Relaxed structures: BiSbSeTe2

In BiSbSeTe2, every Bi atom was replaced by Sc, Ga, As or In. Each began in the structure of BiSbSeTe2, and the atoms and the lattice relaxed within its symmetry.

BiSbSeTe2 (C2/m), relaxed in r2SCAN+D3(BJ):
{"group": "C2/m", "cell": {"a": 20.586, "b": 4.249, "c": 7.375, "beta": 96.9}, "sites": [["Bi", "4i", 0.164, 0, 0.0538], ["Sb", "4i", 0.1576, 0.5, 0.5559], ["Se", "4i", 0.2489, 0, 0.7489], ["Te", "4i", 0.0753, 0.5, 0.8525], ["Te", "4i", 0.0761, 0, 0.365]]}

BiSbSeTe2 (C2/m), relaxed in rVV10:
{"group": "C2/m", "cell": {"a": 20.427, "b": 4.346, "c": 7.534, "beta": 97.12}, "sites": [["Bi", "4i", 0.1613, 0, 0.0529], ["Sb", "4i", 0.1557, 0.5, 0.5542], ["Se", "4i", 0.2491, 0, 0.7482], ["Te", "4i", 0.0707, 0.5, 0.8517], ["Te", "4i", 0.0718, 0, 0.3623]]}

BiSbSeTe2 (C2/m), relaxed in HSE06+D3(BJ):
{"group": "C2/m", "cell": {"a": 19.694, "b": 4.183, "c": 7.255, "beta": 97.06}, "sites": [["Bi", "4i", 0.1611, 0, 0.0529], ["Sb", "4i", 0.1559, 0.5, 0.554], ["Se", "4i", 0.2489, 0, 0.7451], ["Te", "4i", 0.0691, 0.5, 0.8509], ["Te", "4i", 0.0704, 0, 0.3623]]}

ScSbSeTe2 (C2/m), relaxed in r2SCAN+D3(BJ):
{"group": "C2/m", "cell": {"a": 20.169, "b": 4.044, "c": 7.399, "beta": 95.28}, "sites": [["Sb", "4i", 0.1523, 0.5, 0.5538], ["Sc", "4i", 0.1726, 0, 0.0451], ["Se", "4i", 0.2439, 0.5, 0.2113], ["Te", "4i", 0.0789, 0, 0.3468], ["Te", "4i", 0.082, 0.5, 0.8669]]}

ScSbSeTe2 (C2/m), relaxed in HSE06+D3(BJ):
{"group": "C2/m", "cell": {"a": 19.34, "b": 3.982, "c": 7.274, "beta": 95.43}, "sites": [["Sb", "4i", 0.1513, 0.5, 0.5525], ["Sc", "4i", 0.17, 0, 0.0462], ["Se", "4i", 0.2445, 0.5, 0.2157], ["Te", "4i", 0.074, 0, 0.3451], ["Te", "4i", 0.0768, 0.5, 0.8661]]}

GaSbSeTe2 (C2/m), relaxed in r2SCAN+D3(BJ):
{"group": "C2/m", "cell": {"a": 21.681, "b": 4.185, "c": 6.841, "beta": 92.21}, "sites": [["Ga", "4i", 0.1262, 0, 0.0255], ["Sb", "4i", 0.1685, 0.5, 0.4594], ["Se", "4i", 0.2217, 0, 0.2098], ["Te", "4i", 0.0665, 0.5, 0.1822], ["Te", "4i", 0.0925, 0, 0.6601]]}

GaSbSeTe2 (C2/m), relaxed in rVV10:
{"group": "C2/m", "cell": {"a": 21.479, "b": 4.283, "c": 6.948, "beta": 91.67}, "sites": [["Ga", "4i", 0.1244, 0, 0.0278], ["Sb", "4i", 0.1684, 0.5, 0.4609], ["Se", "4i", 0.2241, 0, 0.2094], ["Te", "4i", 0.0625, 0.5, 0.1864], ["Te", "4i", 0.0898, 0, 0.661]]}

GaSbSeTe2 (C2/m), relaxed in HSE06+D3(BJ) (doubtful: it relaxed to a cell whose proportions differ from the given one's by over 8%):
{"group": "C2/m", "cell": {"a": 19.552, "b": 4.135, "c": 6.864, "beta": 90.13}, "sites": [["Ga", "4i", 0.1319, 0, 0.0088], ["Sb", "4i", 0.1748, 0.5, 0.5671], ["Se", "4i", 0.2324, 0, 0.8137], ["Te", "4i", 0.0665, 0.5, 0.8385], ["Te", "4i", 0.0897, 0, 0.3639]]}

AsSbSeTe2 (C2/m), relaxed in r2SCAN+D3(BJ):
{"group": "C2/m", "cell": {"a": 20.155, "b": 4.075, "c": 7.05, "beta": 97.04}, "sites": [["As", "4i", 0.1564, 0, 0.0577], ["Sb", "4i", 0.1682, 0.5, 0.5569], ["Se", "4i", 0.2468, 0.5, 0.2367], ["Te", "4i", 0.078, 0, 0.3496], ["Te", "4i", 0.0796, 0.5, 0.8701]]}

AsSbSeTe2 (C2/m), relaxed in rVV10:
{"group": "C2/m", "cell": {"a": 20.059, "b": 4.18, "c": 7.23, "beta": 97.23}, "sites": [["As", "4i", 0.1538, 0, 0.0554], ["Sb", "4i", 0.1658, 0.5, 0.5556], ["Se", "4i", 0.2472, 0.5, 0.2371], ["Te", "4i", 0.0737, 0, 0.3485], ["Te", "4i", 0.0756, 0.5, 0.8677]]}

AsSbSeTe2 (C2/m), relaxed in HSE06+D3(BJ):
{"group": "C2/m", "cell": {"a": 19.201, "b": 4.011, "c": 6.952, "beta": 97.01}, "sites": [["As", "4i", 0.1576, 0, 0.0536], ["Sb", "4i", 0.1643, 0.5, 0.5546], ["Se", "4i", 0.2475, 0.5, 0.2308], ["Te", "4i", 0.0722, 0, 0.3461], ["Te", "4i", 0.0754, 0.5, 0.8689]]}

InSbSeTe2 (C2/m), relaxed in r2SCAN+D3(BJ):
{"group": "C2/m", "cell": {"a": 20.209, "b": 4.145, "c": 7.315, "beta": 96.38}, "sites": [["In", "4i", 0.1662, 0, 0.0533], ["Sb", "4i", 0.1575, 0.5, 0.5615], ["Se", "4i", 0.2469, 0.5, 0.219], ["Te", "4i", 0.0793, 0, 0.3611], ["Te", "4i", 0.0803, 0.5, 0.8656]]}

InSbSeTe2 (C2/m), relaxed in HSE06+D3(BJ):
{"group": "C2/m", "cell": {"a": 19.29, "b": 4.091, "c": 7.212, "beta": 96.64}, "sites": [["In", "4i", 0.1631, 0, 0.0531], ["Sb", "4i", 0.1561, 0.5, 0.5597], ["Se", "4i", 0.2469, 0.5, 0.2203], ["Te", "4i", 0.0739, 0, 0.3598], ["Te", "4i", 0.0744, 0.5, 0.8621]]}

InSbSeTe2 (C2/m), held on the lattice of BiSbSeTe2, relaxed in r2SCAN+D3(BJ):
{"group": "C2/m", "cell": {"a": 20.595, "b": 4.246, "c": 7.376, "beta": 96.86}, "sites": [["In", "4i", 0.1678, 0, 0.0517], ["Sb", "4i", 0.1599, 0.5, 0.5623], ["Se", "4i", 0.2474, 0.5, 0.216], ["Te", "4i", 0.0844, 0, 0.3618], ["Te", "4i", 0.0844, 0.5, 0.8633]]}

InSbSeTe2 (C2/m), held on the lattice of BiSbSeTe2, relaxed in rVV10:
{"group": "C2/m", "cell": {"a": 20.408, "b": 4.345, "c": 7.538, "beta": 97.1}, "sites": [["In", "4i", 0.1644, 0, 0.051], ["Sb", "4i", 0.1564, 0.5, 0.5601], ["Se", "4i", 0.2474, 0.5, 0.2197], ["Te", "4i", 0.078, 0, 0.3606], ["Te", "4i", 0.0785, 0.5, 0.8628]]}

InSbSeTe2 (C2/m), held on the lattice of BiSbSeTe2, relaxed in HSE06+D3(BJ):
{"group": "C2/m", "cell": {"a": 19.703, "b": 4.181, "c": 7.257, "beta": 97.03}, "sites": [["In", "4i", 0.1647, 0, 0.0521], ["Sb", "4i", 0.1576, 0.5, 0.5607], ["Se", "4i", 0.2472, 0.5, 0.2183], ["Te", "4i", 0.0781, 0, 0.361], ["Te", "4i", 0.0781, 0.5, 0.8619]]}
